Relaxed structures: Ba2In3Ga4Sn

One point defect at a time was put into Ba2In3Ga4Sn: Ga vacancy (site 3 of 3); In-on-Ga antisite (site 3 of 3); Ga interstitial. The perfect cell has 30 atoms. Its lattice was held, and the atoms relaxed.

Ba2In3Ga4Sn (P-4m2), relaxed in r2SCAN:
{"group": "P-4m2", "cell": {"a": 4.872, "c": 11.191}, "sites": [["Ba", "2g", 0, 0.5, 0.7437], ["Ga", "1c", 0.5, 0.5, 0.5], ["Ga", "1d", 0, 0, 0.5], ["Ga", "2g", 0, 0.5, 0.132], ["In", "1a", 0, 0, 0], ["In", "2g", 0, 0.5, 0.3749], ["Sn", "1b", 0.5, 0.5, 0]]}

Ba2In3Ga4Sn (P-4m2), relaxed in PBEsol:
{"group": "P-4m2", "cell": {"a": 4.828, "c": 11.049}, "sites": [["Ba", "2g", 0, 0.5, 0.7438], ["Ga", "1c", 0.5, 0.5, 0.5], ["Ga", "1d", 0, 0, 0.5], ["Ga", "2g", 0, 0.5, 0.1321], ["In", "1a", 0, 0, 0], ["In", "2g", 0, 0.5, 0.3748], ["Sn", "1b", 0.5, 0.5, 0]]}

A neutral Ga vacancy (site 3 of 3) in Ba2In3Ga4Sn (P-4m2), 30-atom cell, relaxed in r2SCAN:
29
Lattice="4.8725 4.8725 0 -9.745 4.8725 0 0 0 11.1915" pbc="T T T"
In -4.873 4.872 0.007
Sn -2.436 7.309 0.035
Ga -2.406 4.814 1.45
Ga -7.339 4.931 1.45
Ga 2.436 4.872 1.517
Ba 0 2.436 2.898
Ba -4.892 7.331 2.87
Ba 0.02 7.287 2.87
In -7.304 4.876 4.188
In -2.441 4.869 4.188
In 2.436 4.872 4.245
Ga 0.018 0.069 5.627
Ga -2.378 2.448 5.615
Ga 2.378 2.424 5.615
Ga -0.018 4.804 5.627
Ga -4.873 4.872 5.589
Ga -2.436 7.309 5.57
In -4.878 7.324 6.97
In 0.006 7.294 6.97
In 0 2.436 7.214
Ba -7.282 4.865 8.325
Ba -2.463 4.88 8.325
Ba 2.436 4.872 8.269
Ga 0.001 7.251 9.721
Ga -4.874 7.366 9.721
In -0.042 0.123 11.102
Sn -2.383 2.375 11.135
Sn 2.383 2.497 11.135
In 0.042 4.749 11.102

A neutral Ga vacancy (site 3 of 3) in Ba2In3Ga4Sn (P-4m2), 30-atom cell, relaxed in PBEsol:
29
Lattice="4.8276 4.8276 0 -9.6552 4.8276 0 0 0 11.049" pbc="T T T"
In -4.828 4.828 0.006
Sn -2.414 7.241 0.031
Ga -2.375 4.771 1.436
Ga -7.281 4.885 1.436
Ga 2.414 4.828 1.465
Ba 0 2.414 2.818
Ba 0.025 7.217 2.83
Ba -4.853 7.265 2.83
In -7.252 4.842 4.141
In -2.403 4.813 4.141
In 2.414 4.828 4.176
Ga -4.828 4.828 5.506
Ga -2.414 7.241 5.492
Ga 0.002 0.171 5.596
Ga -2.253 2.413 5.584
Ga 2.253 2.415 5.584
Ga -0.002 4.657 5.596
In 0.038 7.196 6.842
In -4.865 7.287 6.842
In 0 2.414 7.415
Ba -7.177 4.779 8.199
Ba 2.414 4.828 8.175
Ba -2.479 4.876 8.199
Ga 0.009 7.194 9.569
Ga -4.837 7.289 9.569
In -0.025 0.137 10.912
Sn -2.324 2.374 10.947
Sn 2.324 2.454 10.947
In 0.025 4.691 10.912

A neutral In-on-Ga antisite (site 3 of 3) in Ba2In3Ga4Sn (P-4m2), 30-atom cell, relaxed in r2SCAN:
30
Lattice="4.8725 4.8725 0 -9.745 4.8725 0 0 0 11.1915" pbc="T T T"
In -4.873 4.872 0.002
Sn -2.436 7.309 0.006
Sn -2.528 2.439 0.052
In -0.008 4.945 0.051
Sn -7.217 7.306 0.052
In -4.865 9.673 0.051
Ga -7.293 4.857 1.492
Ga -2.452 4.888 1.492
Ga 2.436 4.872 1.499
Ba -4.88 2.445 2.901
Ba 0 2.436 2.854
Ba -4.865 7.3 2.901
In -7.3 4.863 4.197
In -2.445 4.882 4.197
In 2.436 4.872 4.196
Ga -2.457 2.444 5.57
Ga -4.873 4.872 5.605
Ga -0.007 4.893 5.569
Ga -7.288 7.301 5.57
Ga -2.436 7.309 5.605
Ga -4.865 9.724 5.569
In 0 2.436 6.876
In -4.874 7.311 6.992
In 0.001 7.306 6.992
Ba -7.3 4.865 8.308
Ba -2.445 4.88 8.308
Ba 2.436 4.872 8.288
In 0 2.436 9.699
Ga -4.896 2.457 9.702
Ga -4.849 7.288 9.702

A neutral In-on-Ga antisite (site 3 of 3) in Ba2In3Ga4Sn (P-4m2), 30-atom cell, relaxed in PBEsol:
30
Lattice="4.8276 4.8276 0 -9.6552 4.8276 0 0 0 11.049" pbc="T T T"
In -4.828 4.828 0
Sn -2.414 7.241 0.004
Sn -2.495 2.42 0.054
In -0.009 4.894 0.053
Sn -7.16 7.235 0.054
In -4.819 9.589 0.053
Ga -7.225 4.81 1.476
Ga -2.43 4.845 1.476
Ga 2.414 4.828 1.478
Ba 0 2.414 2.821
Ba -4.835 2.422 2.858
Ba -4.82 7.233 2.858
In -7.233 4.818 4.144
In -2.423 4.838 4.144
In 2.414 4.828 4.14
Ga -2.44 2.42 5.498
Ga -4.828 4.828 5.534
Ga -0.006 4.854 5.498
Ga -7.215 7.235 5.498
Ga -2.414 7.241 5.534
Ga -4.821 9.629 5.498
In 0 2.414 6.78
In -4.828 7.242 6.908
In 0 7.24 6.908
Ba -7.233 4.819 8.205
Ba -2.423 4.836 8.205
Ba 2.414 4.828 8.186
Ga -4.846 2.43 9.579
In 0 2.414 9.566
Ga -4.809 7.225 9.579

A neutral Ga interstitial in Ba2In3Ga4Sn (P-4m2), 30-atom cell, relaxed in r2SCAN:
31
Lattice="4.8725 4.8725 0 -9.745 4.8725 0 0 0 11.1915" pbc="T T T"
Ga -7.306 4.835 1.259
Ga 2.433 5.067 1.259
Ga -2.436 4.951 1.533
Ba -4.872 2.515 2.701
Ba 0.236 2.686 2.878
Ba -5.109 7.216 2.878
In -7.461 4.439 3.84
In 2.588 5.463 3.84
In -2.436 4.951 4.245
Ga 0 0.079 5.514
Ga -5.097 4.807 5.49
Ga 0.225 5.095 5.49
Ga -2.393 2.613 5.624
Ga -2.48 7.289 5.624
Ga 2.477 3.676 5.683
Ga -7.349 6.226 5.683
In 0.071 2.566 6.949
In -4.943 7.336 6.949
In -4.872 2.515 6.98
Ba -2.436 4.951 8.194
Ba -7.325 4.775 8.564
Ba 2.453 5.127 8.564
Ga -4.872 2.515 9.696
Ga 0.093 2.55 9.668
Ga -4.966 7.353 9.668
Sn -2.359 2.658 11.12
In -4.823 4.927 11.141
In -0.05 4.976 11.141
Sn -2.514 7.244 11.12
In 0 0.079 11.162
Sn 2.436 2.515 11.184

A neutral Ga interstitial in Ba2In3Ga4Sn (P-4m2), 30-atom cell, relaxed in PBEsol:
31
Lattice="4.8276 4.8276 0 -9.6552 4.8276 0 0 0 11.049" pbc="T T T"
Ga -7.215 4.813 1.221
Ga 2.388 4.998 1.221
Ga -2.414 4.905 1.533
Ba -4.828 2.492 2.652
Ba 0.24 2.664 2.852
Ba -5.068 7.147 2.852
In -7.394 4.393 3.765
In 2.566 5.417 3.765
In -2.414 4.905 4.204
Ga 0 0.078 5.446
Ga -5.021 4.757 5.406
Ga 0.193 5.054 5.406
Ga -2.384 2.567 5.573
Ga 2.448 3.657 5.624
Ga -7.276 6.154 5.624
Ga -2.443 7.244 5.573
In -4.828 2.492 6.907
In 0.068 2.547 6.852
In -4.895 7.264 6.852
Ba -2.414 4.905 8.091
Ba -7.255 4.738 8.471
Ba 2.427 5.073 8.471
Ga 0.08 2.516 9.535
Ga -4.907 7.295 9.535
Ga -4.828 2.492 9.58
In 0 0.078 11.029
Sn 2.414 2.492 11.032
Sn -2.343 2.629 10.982
In -4.758 4.891 10.993
In -0.07 4.92 10.993
Sn -2.484 7.181 10.982
